Relaxed structures: Cu2CdSnS4

In Cu2CdSnS4, one Sn atom in 4 was replaced by Na, P or Ir. All runs used one cell of 32 atoms, in which the atoms and the lattice relaxed.

Na substituting for Sn in Cu2CdSnS4 (I-42m), 1 in 4, spin-polarized, relaxed in r2SCAN:
{"group": "I-4m2", "cell": {"a": 7.85, "c": 22.152}, "sites": [["Cd", "4e", 0, 0, 0.2415], ["Cd", "4f", 0, 0.5, 0.0065], ["Cu", "16j", 0.2428, 0.2521, 0.3748], ["Na", "2a", 0, 0, 0], ["S", "8i", 0, 0.2436, 0.5687], ["S", "8i", 0, 0.2482, 0.3152], ["S", "8i", 0, 0.2528, 0.0765], ["S", "8i", 0, 0.2655, 0.8226], ["Sn", "2b", 0, 0, 0.5], ["Sn", "2c", 0, 0.5, 0.25], ["Sn", "2d", 0, 0.5, 0.75]]}

Na substituting for Sn in Cu2CdSnS4 (I-42m), 1 in 4, spin-polarized, relaxed in PBEsol (doubtful):
{"group": "I-4m2", "cell": {"a": 7.773, "c": 22.014}, "sites": [["Cd", "4e", 0, 0, 0.2421], ["Cd", "4f", 0, 0.5, 0.0062], ["Cu", "16j", 0.2433, 0.2507, 0.3746], ["Na", "2a", 0, 0, 0], ["S", "8i", 0, 0.2461, 0.3164], ["S", "8i", 0, 0.2463, 0.5697], ["S", "8i", 0, 0.254, 0.077], ["S", "8i", 0, 0.2629, 0.8236], ["Sn", "2b", 0, 0, 0.5], ["Sn", "2c", 0, 0.5, 0.25], ["Sn", "2d", 0, 0.5, 0.75]]}

Na substituting for Sn in Cu2CdSnS4 (I-42m), 1 in 4, spin-polarized, relaxed in r2SCAN+rVV10:
{"group": "I-4m2", "cell": {"a": 7.808, "c": 22.069}, "sites": [["Cd", "4e", 0, 0, 0.2411], ["Cd", "4f", 0, 0.5, 0.0063], ["Cu", "16j", 0.2426, 0.2515, 0.3747], ["Na", "2a", 0, 0, 0], ["S", "8i", 0, 0.2441, 0.5688], ["S", "8i", 0, 0.2475, 0.3153], ["S", "8i", 0, 0.2523, 0.0765], ["S", "8i", 0, 0.2656, 0.8229], ["Sn", "2b", 0, 0, 0.5], ["Sn", "2c", 0, 0.5, 0.25], ["Sn", "2d", 0, 0.5, 0.75]]}

P substituting for Sn in Cu2CdSnS4 (I-42m), 1 in 4, relaxed in r2SCAN:
{"group": "I-4m2", "cell": {"a": 7.871, "c": 21.495}, "sites": [["Cd", "4e", 0, 0, 0.2547], ["Cd", "4f", 0, 0.5, 0.0011], ["Cu", "16j", 0.2434, 0.2453, 0.1223], ["P", "2a", 0, 0, 0], ["S", "8i", 0, 0.2256, 0.0642], ["S", "8i", 0, 0.2427, 0.5699], ["S", "8i", 0, 0.2543, 0.8188], ["S", "8i", 0, 0.2632, 0.3232], ["Sn", "2b", 0, 0, 0.5], ["Sn", "2c", 0, 0.5, 0.25], ["Sn", "2d", 0, 0.5, 0.75]]}

P substituting for Sn in Cu2CdSnS4 (I-42m), 1 in 4, relaxed in PBEsol:
{"group": "I-4m2", "cell": {"a": 7.797, "c": 21.372}, "sites": [["Cd", "4e", 0, 0, 0.2554], ["Cd", "4f", 0, 0.5, 0.0009], ["Cu", "16j", 0.2439, 0.2448, 0.1224], ["P", "2a", 0, 0, 0], ["S", "8i", 0, 0.2262, 0.0648], ["S", "8i", 0, 0.2453, 0.5709], ["S", "8i", 0, 0.2513, 0.8194], ["S", "8i", 0, 0.2618, 0.3246], ["Sn", "2b", 0, 0, 0.5], ["Sn", "2c", 0, 0.5, 0.25], ["Sn", "2d", 0, 0.5, 0.75]]}

P substituting for Sn in Cu2CdSnS4 (I-42m), 1 in 4, relaxed in r2SCAN+rVV10:
{"group": "I-4m2", "cell": {"a": 7.842, "c": 21.365}, "sites": [["Cd", "4e", 0, 0, 0.255], ["Cd", "4f", 0, 0.5, 0.0011], ["Cu", "16j", 0.2434, 0.2451, 0.1223], ["P", "2a", 0, 0, 0], ["S", "8i", 0, 0.2256, 0.0643], ["S", "8i", 0, 0.2431, 0.5702], ["S", "8i", 0, 0.2537, 0.8189], ["S", "8i", 0, 0.2631, 0.3236], ["Sn", "2b", 0, 0, 0.5], ["Sn", "2c", 0, 0.5, 0.25], ["Sn", "2d", 0, 0.5, 0.75]]}

Ir substituting for Sn in Cu2CdSnS4 (I-42m), 1 in 4, relaxed in r2SCAN:
{"group": "I-4m2", "cell": {"a": 7.866, "c": 21.497}, "sites": [["Cd", "4e", 0, 0, 0.253], ["Cd", "4f", 0, 0.5, 0.0046], ["Cu", "16j", 0.2423, 0.2479, 0.1222], ["Ir", "2a", 0, 0, 0], ["S", "8i", 0, 0.2246, 0.0657], ["S", "8i", 0, 0.2447, 0.5692], ["S", "8i", 0, 0.255, 0.8196], ["S", "8i", 0, 0.2615, 0.323], ["Sn", "2b", 0, 0, 0.5], ["Sn", "2c", 0, 0.5, 0.25], ["Sn", "2d", 0, 0.5, 0.75]]}

Ir substituting for Sn in Cu2CdSnS4 (I-42m), 1 in 4, relaxed in PBEsol:
{"group": "I-4m2", "cell": {"a": 7.79, "c": 21.381}, "sites": [["Cd", "4e", 0, 0, 0.2535], ["Cd", "4f", 0, 0.5, 0.0051], ["Cu", "16j", 0.2435, 0.2475, 0.1224], ["Ir", "2a", 0, 0, 0], ["S", "8i", 0, 0.2245, 0.0661], ["S", "8i", 0, 0.2476, 0.5699], ["S", "8i", 0, 0.2521, 0.8204], ["S", "8i", 0, 0.2597, 0.3244], ["Sn", "2b", 0, 0, 0.5], ["Sn", "2c", 0, 0.5, 0.25], ["Sn", "2d", 0, 0.5, 0.75]]}

Ir substituting for Sn in Cu2CdSnS4 (I-42m), 1 in 4, relaxed in r2SCAN+rVV10:
{"group": "I-4m2", "cell": {"a": 7.832, "c": 21.389}, "sites": [["Cd", "4e", 0, 0, 0.2531], ["Cd", "4f", 0, 0.5, 0.0051], ["Cu", "16j", 0.2428, 0.2479, 0.1223], ["Ir", "2a", 0, 0, 0], ["S", "8i", 0, 0.2247, 0.066], ["S", "8i", 0, 0.2455, 0.5693], ["S", "8i", 0, 0.2546, 0.8197], ["S", "8i", 0, 0.2612, 0.3233], ["Sn", "2b", 0, 0, 0.5], ["Sn", "2c", 0, 0.5, 0.25], ["Sn", "2d", 0, 0.5, 0.75]]}
